Relaxed structures: GaSe

One point defect at a time was put into GaSe: Ga vacancy (site 2 of 2); Se-on-Ga antisite (site 2 of 2); Se interstitial. The perfect cell has 28 atoms. Its lattice was held, and the atoms relaxed.

GaSe (R3m), relaxed in PBE+D3(BJ) (GPAW):
{"group": "R3m", "cell": {"a": 3.78, "c": 23.816}, "sites": [["Ga", "3a", 0, 0, 0.0516], ["Ga", "3a", 0, 0, 0.9487], ["Se", "3a", 0, 0, 0.5656], ["Se", "3a", 0, 0, 0.768]]}

A neutral Ga vacancy (site 2 of 2) in GaSe (R3m), 28-atom cell, relaxed in PBE+D3(BJ) (GPAW):
{"group": "R3", "cell": {"a": 10.0, "c": 23.816}, "sites": [["Ga", "3a", 0, 0, 0.9299], ["Ga", "9b", 0.0473, 0.2305, 0.6176], ["Ga", "9b", 0.0475, 0.2442, 0.7212], ["Ga", "9b", 0.1408, 0.7045, 0.9517], ["Ga", "9b", 0.1454, 0.7215, 0.0554], ["Se", "3a", 0, 0, 0.2317], ["Se", "3a", 0, 0, 0.4359], ["Se", "9b", 0.043, 0.2178, 0.0921], ["Se", "9b", 0.0509, 0.2497, 0.9003], ["Se", "9b", 0.1423, 0.7131, 0.4346], ["Se", "9b", 0.1435, 0.7153, 0.2315]]}

A neutral Se-on-Ga antisite (site 2 of 2) in GaSe (R3m), 28-atom cell, spin-polarized, relaxed in PBE+D3(BJ) (GPAW):
{"group": "R3", "cell": {"a": 10.0, "c": 23.816}, "sites": [["Ga", "3a", 0, 0, 0.9381], ["Ga", "9b", 0.0436, 0.2394, 0.7189], ["Ga", "9b", 0.0467, 0.2392, 0.6158], ["Ga", "9b", 0.1435, 0.7159, 0.9492], ["Ga", "9b", 0.1443, 0.7168, 0.0525], ["Se", "3a", 0, 0, 0.041], ["Se", "3a", 0, 0, 0.2329], ["Se", "3a", 0, 0, 0.4346], ["Se", "9b", 0.0487, 0.245, 0.8953], ["Se", "9b", 0.051, 0.2548, 0.1066], ["Se", "9b", 0.1399, 0.7094, 0.4337], ["Se", "9b", 0.1419, 0.7132, 0.2331]]}

A neutral Se interstitial in GaSe (R3m), 28-atom cell, relaxed in PBE+D3(BJ) (GPAW):
29
Lattice="5.6697 -1.0911 -7.9388 -3.7798 -4.3645 -7.9388 -1.8899 5.4556 -7.9388" pbc="T T T"
Ga 0.014 -0.006 -22.533
Se 1.639 -1.044 -18.489
Se -1.881 -1.065 -18.145
Ga 0.014 -2.201 -17.022
Ga 1.871 0.986 -17.049
Ga -1.933 1.147 -17
Ga 0.026 -2.23 -14.569
Ga 1.85 0.983 -14.607
Ga -1.953 1.143 -14.561
Se -1.913 -1.111 -13.469
Se 3.73 2.125 -13.492
Se -0.016 2.232 -13.499
Se 0.008 -4.407 -13.416
Se 1.72 -1.067 -13.186
Se -3.822 1.985 -13.157
Se 0.189 0.2 -10.718
Se -1.86 -3.514 -10.533
Se 3.792 -0.005 -10.262
Se 1.868 -3.225 -10.183
Ga -1.907 -1.096 -10.217
Se -1.909 3.243 -10.195
Ga 1.762 -0.974 -9.123
Ga 0.003 2.087 -9.099
Se -1.211 -0.708 -8.008
Ga 1.78 -0.995 -6.656
Ga -0.045 2.032 -6.64
Ga -1.944 -1.152 -5.859
Se 0.092 0.056 -5.11
Ga 0.035 0.033 -1.171
